Relaxed structures: C4H8I4Sn

Hydrostatic pressure was applied to C4H8I4Sn. The atoms and the lattice relaxed at each pressure.

C4H8I4Sn (P-421c), relaxed in r2SCAN+D3(BJ) (our DFT code):
{"group": "P-42_1c", "cell": {"a": 9.316, "c": 7.31}, "sites": [["C", "8e", 0.1056, 0.1552, 0.6714], ["H", "8e", 0.034, 0.2001, 0.7739], ["H", "8e", 0.155, 0.2403, 0.5917], ["I", "8e", 0.0587, 0.7205, 0.1783], ["Sn", "2b", 0, 0, 0.5]]}

C4H8I4Sn (P-421c), relaxed in LDA (VASP):
{"group": "P-42_1c", "cell": {"a": 9.009, "c": 7.035}, "sites": [["C", "8e", 0.1067, 0.1602, 0.6769], ["H", "8e", 0.0298, 0.2073, 0.7828], ["H", "8e", 0.1579, 0.2493, 0.5919], ["I", "8e", 0.0643, 0.7154, 0.1658], ["Sn", "2b", 0, 0, 0.5]]}

C4H8I4Sn (P-421c), relaxed in r2SCAN+D3(BJ)-ATM+SOC (our DFT code):
{"group": "P-42_1c", "cell": {"a": 9.349, "c": 7.334}, "sites": [["C", "8e", 0.1052, 0.1548, 0.6706], ["H", "8e", 0.0338, 0.2, 0.7724], ["H", "8e", 0.1549, 0.2393, 0.591], ["I", "8e", 0.0586, 0.7217, 0.1783], ["Sn", "2b", 0, 0, 0.5]]}

C4H8I4Sn (P-421c), relaxed in HSE06+D3(BJ) (our DFT code):
{"group": "P-42_1c", "cell": {"a": 9.225, "c": 7.192}, "sites": [["C", "8e", 0.1068, 0.1555, 0.6735], ["H", "8e", 0.0337, 0.2017, 0.7761], ["H", "8e", 0.1567, 0.241, 0.5919], ["I", "8e", 0.0592, 0.7204, 0.1733], ["Sn", "2b", 0, 0, 0.5]]}

C4H8I4Sn (P-421c), at 1.5 GPa, relaxed in r2SCAN+D3(BJ) (our DFT code):
{"group": "P-42_1c", "cell": {"a": 9.005, "c": 7.08}, "sites": [["C", "8e", 0.1051, 0.162, 0.6761], ["H", "8e", 0.0308, 0.2079, 0.7817], ["H", "8e", 0.1562, 0.2498, 0.5938], ["I", "8e", 0.062, 0.7161, 0.1694], ["Sn", "2b", 0, 0, 0.5]]}

C4H8I4Sn (P-421c), at 1.5 GPa, relaxed in rVV10 (our DFT code):
{"group": "P-42_1c", "cell": {"a": 9.009, "c": 7.081}, "sites": [["C", "8e", 0.1062, 0.1635, 0.6792], ["H", "8e", 0.0312, 0.2085, 0.786], ["H", "8e", 0.1576, 0.2522, 0.5968], ["I", "8e", 0.0631, 0.712, 0.1641], ["Sn", "2b", 0, 0, 0.5]]}

C4H8I4Sn (P-421c), at 1.5 GPa, relaxed in LDA (VASP):
{"group": "P-42_1c", "cell": {"a": 8.796, "c": 6.869}, "sites": [["C", "8e", 0.1085, 0.1633, 0.6801], ["H", "8e", 0.031, 0.2109, 0.7904], ["H", "8e", 0.1603, 0.2549, 0.5932], ["I", "8e", 0.0636, 0.7086, 0.1636], ["Sn", "2b", 0, 0, 0.5]]}

C4H8I4Sn (P-421c), at 1.5 GPa, relaxed in optPBE-vdW (VASP):
{"group": "P-42_1c", "cell": {"a": 9.135, "c": 7.159}, "sites": [["C", "8e", 0.1058, 0.1608, 0.6764], ["H", "8e", 0.032, 0.2058, 0.7821], ["H", "8e", 0.1565, 0.2481, 0.5944], ["I", "8e", 0.061, 0.7152, 0.1692], ["Sn", "2b", 0, 0, 0.5]]}

C4H8I4Sn (P-421c), at 1.5 GPa, relaxed in HSE06+D3(BJ) (our DFT code):
{"group": "P-42_1c", "cell": {"a": 8.935, "c": 6.981}, "sites": [["C", "8e", 0.1074, 0.1609, 0.678], ["H", "8e", 0.0323, 0.2073, 0.7847], ["H", "8e", 0.1582, 0.2496, 0.5943], ["I", "8e", 0.0612, 0.7138, 0.1676], ["Sn", "2b", 0, 0, 0.5]]}

C4H8I4Sn (P-421c), at 3 GPa, relaxed in r2SCAN+D3(BJ) (our DFT code):
{"group": "P-42_1c", "cell": {"a": 8.828, "c": 6.935}, "sites": [["C", "8e", 0.1063, 0.165, 0.6783], ["H", "8e", 0.0313, 0.2121, 0.7867], ["H", "8e", 0.1584, 0.254, 0.5936], ["I", "8e", 0.0621, 0.7117, 0.1665], ["Sn", "2b", 0, 0, 0.5]]}

C4H8I4Sn (P-421c), at 3 GPa, relaxed in rVV10 (our DFT code):
{"group": "P-42_1c", "cell": {"a": 8.853, "c": 6.951}, "sites": [["C", "8e", 0.1076, 0.1659, 0.6809], ["H", "8e", 0.0321, 0.2121, 0.7901], ["H", "8e", 0.16, 0.2555, 0.5962], ["I", "8e", 0.0626, 0.7079, 0.1621], ["Sn", "2b", 0, 0, 0.5]]}

C4H8I4Sn (P-421c), at 3 GPa, relaxed in LDA (VASP):
{"group": "P-42_1c", "cell": {"a": 8.656, "c": 6.752}, "sites": [["C", "8e", 0.1098, 0.1662, 0.6809], ["H", "8e", 0.032, 0.2161, 0.7928], ["H", "8e", 0.1635, 0.2575, 0.5906], ["I", "8e", 0.0631, 0.7056, 0.1615], ["Sn", "2b", 0, 0, 0.5]]}

C4H8I4Sn (P-421c), at 3 GPa, relaxed in optPBE-vdW (VASP):
{"group": "P-42_1c", "cell": {"a": 8.948, "c": 7.002}, "sites": [["C", "8e", 0.1074, 0.1638, 0.6788], ["H", "8e", 0.033, 0.2099, 0.7875], ["H", "8e", 0.1591, 0.2523, 0.5943], ["I", "8e", 0.0608, 0.7102, 0.1664], ["Sn", "2b", 0, 0, 0.5]]}

C4H8I4Sn (P-421c), at 3 GPa, relaxed in HSE06+D3(BJ) (our DFT code):
{"group": "P-42_1c", "cell": {"a": 8.773, "c": 6.84}, "sites": [["C", "8e", 0.1094, 0.1637, 0.6794], ["H", "8e", 0.034, 0.2123, 0.7883], ["H", "8e", 0.1619, 0.2526, 0.5925], ["I", "8e", 0.0606, 0.7096, 0.165], ["Sn", "2b", 0, 0, 0.5]]}

C4H8I4Sn (P-421c), at 4.5 GPa, relaxed in r2SCAN+D3(BJ) (our DFT code):
{"group": "P-42_1c", "cell": {"a": 8.705, "c": 6.828}, "sites": [["C", "8e", 0.107, 0.1675, 0.6794], ["H", "8e", 0.0317, 0.2161, 0.7893], ["H", "8e", 0.1604, 0.2566, 0.5922], ["I", "8e", 0.062, 0.7094, 0.1644], ["Sn", "2b", 0, 0, 0.5]]}

C4H8I4Sn (P-421c), at 4.5 GPa, relaxed in rVV10 (our DFT code):
{"group": "P-42_1c", "cell": {"a": 8.739, "c": 6.85}, "sites": [["C", "8e", 0.1085, 0.1682, 0.6814], ["H", "8e", 0.0327, 0.2163, 0.7918], ["H", "8e", 0.1623, 0.2575, 0.594], ["I", "8e", 0.0622, 0.7061, 0.1605], ["Sn", "2b", 0, 0, 0.5]]}

C4H8I4Sn (P-421c), at 4.5 GPa, relaxed in LDA (VASP):
{"group": "P-42_1c", "cell": {"a": 8.552, "c": 6.655}, "sites": [["C", "8e", 0.1107, 0.1685, 0.6814], ["H", "8e", 0.0329, 0.2201, 0.7949], ["H", "8e", 0.1656, 0.2594, 0.5884], ["I", "8e", 0.0626, 0.7035, 0.1603], ["Sn", "2b", 0, 0, 0.5]]}

C4H8I4Sn (P-421c), at 4.5 GPa, relaxed in optPBE-vdW (VASP):
{"group": "P-42_1c", "cell": {"a": 8.805, "c": 6.889}, "sites": [["C", "8e", 0.1077, 0.1668, 0.68], ["H", "8e", 0.0327, 0.2142, 0.7903], ["H", "8e", 0.1607, 0.2557, 0.5931], ["I", "8e", 0.0613, 0.7079, 0.1639], ["Sn", "2b", 0, 0, 0.5]]}

C4H8I4Sn (P-421c), at 4.5 GPa, relaxed in HSE06+D3(BJ) (our DFT code):
{"group": "P-42_1c", "cell": {"a": 8.641, "c": 6.742}, "sites": [["C", "8e", 0.1094, 0.1668, 0.6805], ["H", "8e", 0.0332, 0.2164, 0.791], ["H", "8e", 0.1628, 0.2563, 0.5915], ["I", "8e", 0.0615, 0.7076, 0.1629], ["Sn", "2b", 0, 0, 0.5]]}

C4H8I4Sn (P-421c), at 6 GPa, relaxed in r2SCAN+D3(BJ) (our DFT code):
{"group": "P-42_1c", "cell": {"a": 8.605, "c": 6.737}, "sites": [["C", "8e", 0.1075, 0.1698, 0.68], ["H", "8e", 0.032, 0.2197, 0.7912], ["H", "8e", 0.1618, 0.2588, 0.5904], ["I", "8e", 0.062, 0.7078, 0.163], ["Sn", "2b", 0, 0, 0.5]]}

C4H8I4Sn (P-421c), at 6 GPa, relaxed in rVV10 (our DFT code):
{"group": "P-42_1c", "cell": {"a": 8.644, "c": 6.765}, "sites": [["C", "8e", 0.109, 0.1704, 0.6817], ["H", "8e", 0.033, 0.2201, 0.7932], ["H", "8e", 0.1639, 0.2593, 0.5919], ["I", "8e", 0.062, 0.7048, 0.1593], ["Sn", "2b", 0, 0, 0.5]]}

C4H8I4Sn (P-421c), at 6 GPa, relaxed in LDA (VASP):
{"group": "P-42_1c", "cell": {"a": 8.465, "c": 6.58}, "sites": [["C", "8e", 0.1108, 0.1707, 0.6819], ["H", "8e", 0.0327, 0.2233, 0.7968], ["H", "8e", 0.1663, 0.2617, 0.5867], ["I", "8e", 0.0629, 0.7021, 0.1598], ["Sn", "2b", 0, 0, 0.5]]}

C4H8I4Sn (P-421c), at 6 GPa, relaxed in optPBE-vdW (VASP):
{"group": "P-42_1c", "cell": {"a": 8.698, "c": 6.792}, "sites": [["C", "8e", 0.1084, 0.1691, 0.6805], ["H", "8e", 0.0331, 0.2182, 0.7921], ["H", "8e", 0.1625, 0.2579, 0.591], ["I", "8e", 0.0612, 0.7062, 0.1623], ["Sn", "2b", 0, 0, 0.5]]}

C4H8I4Sn (P-421c), at 6 GPa, relaxed in r2SCAN+D3(BJ)-ATM+SOC (our DFT code):
{"group": "P-42_1c", "cell": {"a": 8.618, "c": 6.745}, "sites": [["C", "8e", 0.1075, 0.1695, 0.6796], ["H", "8e", 0.0322, 0.2197, 0.7907], ["H", "8e", 0.162, 0.2583, 0.59], ["I", "8e", 0.0618, 0.7078, 0.163], ["Sn", "2b", 0, 0, 0.5]]}

C4H8I4Sn (P-421c), at 6 GPa, relaxed in HSE06+D3(BJ) (our DFT code):
{"group": "P-42_1c", "cell": {"a": 8.542, "c": 6.657}, "sites": [["C", "8e", 0.1097, 0.1692, 0.6811], ["H", "8e", 0.0332, 0.22, 0.7928], ["H", "8e", 0.164, 0.2586, 0.5897], ["I", "8e", 0.0617, 0.706, 0.1616], ["Sn", "2b", 0, 0, 0.5]]}
